Relaxed structures: Ca4Ag2PbBi

In Ca4Ag2PbBi, every Ag atom was replaced by Li, Cu or Au. Each began in the structure of Ca4Ag2PbBi, and the atoms and the lattice relaxed within its symmetry.

Ca4Cu2PbBi (R-3m), held on the lattice of Ca4Ag2PbBi, relaxed in PBE (VASP):
{"group": "R-3m", "cell": {"a": 5.402, "c": 26.523}, "sites": [["Bi", "3b", 0, 0, 0.5], ["Ca", "6c", 0, 0, 0.1239], ["Ca", "6c", 0, 0, 0.3752], ["Cu", "6c", 0, 0, 0.2595], ["Pb", "3a", 0, 0, 0]]}
